Na6GeTe (Pmmm)

Na6GeTe was modelled from Na6CS (Pmmm; itself made from Li3N by substitution) by replacing S by Te, then replacing C by Ge.

How was it computed?
The geometry is from PBEsol (GPAW, 500 eV cutoff) under symmetry constraints. Values from the machine-learned potential PET-OMAD-S follow a separate relaxation.

Computing times, on virtual CPUs of a shared server
Method | k-points | One run
PBEsol (GPAW) | 8×7×5 | 2.7 min on 4 CPUs
PET-OMAD-S | n/a | under 1 s on 1 CPU
One run is the wall time to compute the 8-atom cell from scratch, at fixed geometry with those k-points, plus any analysis of its bands, orbitals and charges, which differs between methods.

A machine-learned potential finds that this structure, once disturbed, distorts and gains at least 41 meV per atom. The density of states is a broadened average over interpolated bands, and can be 20% or more from the value at the Fermi level itself. The k-mesh alone can make changes of about 3% in the density of states, so its trend here is hardly resolved.

Where are the atoms?
data_Na6GeTe
_symmetry_space_group_name_H-M 'Pmmm'
_symmetry_Int_Tables_number 47
_cell_length_a 5.423
_cell_length_b 5.877
_cell_length_c 9.398
_cell_angle_alpha 90
_cell_angle_beta 90
_cell_angle_gamma 90
loop_
_atom_site_label
_atom_site_fract_x
_atom_site_fract_y
_atom_site_fract_z
Ge1 0.5 0 0.5
Na1 0 0.5 0
Na2 0.5 0 0.1866
Na3 0 0 0.3485
Na4 0.5 0.5 0.5
Te1 0 0 0

What does the calculation predict?
Method | Formation energy (eV/atom) | Volume per atom (Å³) | Density of states at E_F (states/eV per atom)
PBEsol | −0.244 | 37.44 | 0.28
PET-OMAD-S | −0.243 | 37.38 | n/a

It has no band gap in PBEsol. Local-orbital PBE in the program CP2K has no result, as its relaxation didn't settle in 14 steps.

What is known of its stability?
At 0 K, PET-OMAD-S finds it unstable, with imaginary vibration at the zone centre (down to 57i cm⁻¹).